Relaxed structures: Ir2Ni4In2BC

In Ir2Ni4In2BC, every Ir atom was replaced by Co, Rh or Au. Each began in the structure of Ir2Ni4In2BC, and the atoms and the lattice relaxed within its symmetry.

Ir2Ni4In2BC (I4/mmm), relaxed in SOGGA11 (VASP):
{"group": "I4/mmm", "cell": {"a": 5.69, "c": 8.201}, "sites": [["B", "2b", 0, 0, 0.5], ["C", "2a", 0, 0, 0], ["In", "4d", 0, 0.5, 0.25], ["Ir", "4e", 0, 0, 0.252], ["Ni", "8h", 0.2414, 0.2414, 0]]}

Ir2Ni4In2BC (I4/mmm), relaxed in r2SCAN+rVV10 (our DFT code):
{"group": "I4/mmm", "cell": {"a": 5.549, "c": 8.053}, "sites": [["B", "2b", 0, 0, 0.5], ["C", "2a", 0, 0, 0], ["In", "4d", 0, 0.5, 0.25], ["Ir", "4e", 0, 0, 0.2492], ["Ni", "8h", 0.2447, 0.2447, 0]]}

Ir2Ni4In2BC (I4/mmm), relaxed in HISS (our DFT code):
{"group": "I4/mmm", "cell": {"a": 5.554, "c": 7.933}, "sites": [["B", "2b", 0, 0, 0.5], ["C", "2a", 0, 0, 0], ["In", "4d", 0, 0.5, 0.25], ["Ir", "4e", 0, 0, 0.2477], ["Ni", "8h", 0.2451, 0.2451, 0]]}

Co2Ni4In2BC (I4/mmm), spin-polarized, relaxed in PBEsol (our DFT code):
{"group": "I4/mmm", "cell": {"a": 5.449, "c": 7.579}, "sites": [["B", "2a", 0, 0, 0], ["C", "2b", 0, 0, 0.5], ["Co", "4e", 0, 0, 0.2556], ["In", "4d", 0, 0.5, 0.25], ["Ni", "8h", 0.2466, 0.2466, 0.5]]}

Co2Ni4In2BC (I4/mmm), spin-polarized, relaxed in SOGGA11 (VASP):
{"group": "I4/mmm", "cell": {"a": 5.636, "c": 7.763}, "sites": [["B", "2a", 0, 0, 0], ["C", "2b", 0, 0, 0.5], ["Co", "4e", 0, 0, 0.2567], ["In", "4d", 0, 0.5, 0.25], ["Ni", "8h", 0.2462, 0.2462, 0.5]]}

Co2Ni4In2BC (I4/mmm), spin-polarized, relaxed in r2SCAN+rVV10 (our DFT code):
{"group": "I4/mmm", "cell": {"a": 5.452, "c": 7.64}, "sites": [["B", "2a", 0, 0, 0], ["C", "2b", 0, 0, 0.5], ["Co", "4e", 0, 0, 0.255], ["In", "4d", 0, 0.5, 0.25], ["Ni", "8h", 0.2467, 0.2467, 0.5]]}

Rh2Ni4In2BC (I4/mmm), relaxed in PBEsol (our DFT code):
{"group": "I4/mmm", "cell": {"a": 5.49, "c": 8.071}, "sites": [["B", "2b", 0, 0, 0.5], ["C", "2a", 0, 0, 0], ["In", "4d", 0, 0.5, 0.25], ["Ni", "8h", 0.2442, 0.2442, 0], ["Rh", "4e", 0, 0, 0.2496]]}

Rh2Ni4In2BC (I4/mmm), relaxed in SOGGA11 (VASP):
{"group": "I4/mmm", "cell": {"a": 5.669, "c": 8.148}, "sites": [["B", "2b", 0, 0, 0.5], ["C", "2a", 0, 0, 0], ["In", "4d", 0, 0.5, 0.25], ["Ni", "8h", 0.2407, 0.2407, 0], ["Rh", "4e", 0, 0, 0.2536]]}

Rh2Ni4In2BC (I4/mmm), relaxed in r2SCAN+rVV10 (our DFT code):
{"group": "I4/mmm", "cell": {"a": 5.492, "c": 8.094}, "sites": [["B", "2b", 0, 0, 0.5], ["C", "2a", 0, 0, 0], ["In", "4d", 0, 0.5, 0.25], ["Ni", "8h", 0.2439, 0.2439, 0], ["Rh", "4e", 0, 0, 0.2506]]}

Rh2Ni4In2BC (I4/mmm), relaxed in HISS (our DFT code):
{"group": "I4/mmm", "cell": {"a": 5.501, "c": 7.958}, "sites": [["B", "2b", 0, 0, 0.5], ["C", "2a", 0, 0, 0], ["In", "4d", 0, 0.5, 0.25], ["Ni", "8h", 0.2433, 0.2433, 0], ["Rh", "4e", 0, 0, 0.2498]]}

Au2Ni4In2BC (I4/mmm), unstable to distortion according to a learned potential, relaxed in PBEsol (our DFT code):
{"group": "I4/mmm", "cell": {"a": 5.553, "c": 8.543}, "sites": [["Au", "4e", 0, 0, 0.2547], ["B", "2b", 0, 0, 0.5], ["C", "2a", 0, 0, 0], ["In", "4d", 0, 0.5, 0.25], ["Ni", "8h", 0.2424, 0.2424, 0]]}

Au2Ni4In2BC (I4/mmm), unstable to distortion according to a learned potential, relaxed in SOGGA11 (VASP):
{"group": "I4/mmm", "cell": {"a": 5.697, "c": 8.7}, "sites": [["Au", "4e", 0, 0, 0.2561], ["B", "2b", 0, 0, 0.5], ["C", "2a", 0, 0, 0], ["In", "4d", 0, 0.5, 0.25], ["Ni", "8h", 0.2404, 0.2404, 0]]}

Au2Ni4In2BC (I4/mmm), unstable to distortion according to a learned potential, relaxed in r2SCAN+rVV10 (our DFT code):
{"group": "I4/mmm", "cell": {"a": 5.551, "c": 8.597}, "sites": [["Au", "4e", 0, 0, 0.2555], ["B", "2b", 0, 0, 0.5], ["C", "2a", 0, 0, 0], ["In", "4d", 0, 0.5, 0.25], ["Ni", "8h", 0.2425, 0.2425, 0]]}

Au2Ni4In2BC (I4/mmm), unstable to distortion according to a learned potential, relaxed in HSE06 (our DFT code):
{"group": "I4/mmm", "cell": {"a": 5.574, "c": 8.553}, "sites": [["Au", "4e", 0, 0, 0.2543], ["B", "2b", 0, 0, 0.5], ["C", "2a", 0, 0, 0], ["In", "4d", 0, 0.5, 0.25], ["Ni", "8h", 0.2416, 0.2416, 0]]}

Au2Ni4In2BC (I4/mmm), unstable to distortion according to a learned potential, relaxed in HISS (our DFT code):
{"group": "I4/mmm", "cell": {"a": 5.551, "c": 8.496}, "sites": [["Au", "4e", 0, 0, 0.2537], ["B", "2b", 0, 0, 0.5], ["C", "2a", 0, 0, 0], ["In", "4d", 0, 0.5, 0.25], ["Ni", "8h", 0.2416, 0.2416, 0]]}

Co2Ni4In2BC (I4/mmm), held on the lattice of Ir2Ni4In2BC, spin-polarized, relaxed in r2SCAN (our DFT code):
{"group": "I4/mmm", "cell": {"a": 5.569, "c": 8.071}, "sites": [["B", "2b", 0, 0, 0.5], ["C", "2a", 0, 0, 0], ["Co", "4e", 0, 0, 0.2437], ["In", "4d", 0, 0.5, 0.25], ["Ni", "8h", 0.2456, 0.2456, 0]]}

Co2Ni4In2BC (I4/mmm), held on the lattice of Ir2Ni4In2BC, spin-polarized, relaxed in PBEsol (our DFT code):
{"group": "I4/mmm", "cell": {"a": 5.541, "c": 8.052}, "sites": [["B", "2b", 0, 0, 0.5], ["C", "2a", 0, 0, 0], ["Co", "4e", 0, 0, 0.2418], ["In", "4d", 0, 0.5, 0.25], ["Ni", "8h", 0.2458, 0.2458, 0]]}

Co2Ni4In2BC (I4/mmm), held on the lattice of Ir2Ni4In2BC, spin-polarized, relaxed in SOGGA11 (VASP):
{"group": "I4/mmm", "cell": {"a": 5.69, "c": 8.201}, "sites": [["B", "2b", 0, 0, 0.5], ["C", "2a", 0, 0, 0], ["Co", "4e", 0, 0, 0.2382], ["In", "4d", 0, 0.5, 0.25], ["Ni", "8h", 0.2462, 0.2462, 0]]}

Co2Ni4In2BC (I4/mmm), held on the lattice of Ir2Ni4In2BC, spin-polarized, relaxed in r2SCAN+rVV10 (our DFT code):
{"group": "I4/mmm", "cell": {"a": 5.549, "c": 8.052}, "sites": [["B", "2b", 0, 0, 0.5], ["C", "2a", 0, 0, 0], ["Co", "4e", 0, 0, 0.2438], ["In", "4d", 0, 0.5, 0.25], ["Ni", "8h", 0.2457, 0.2457, 0]]}
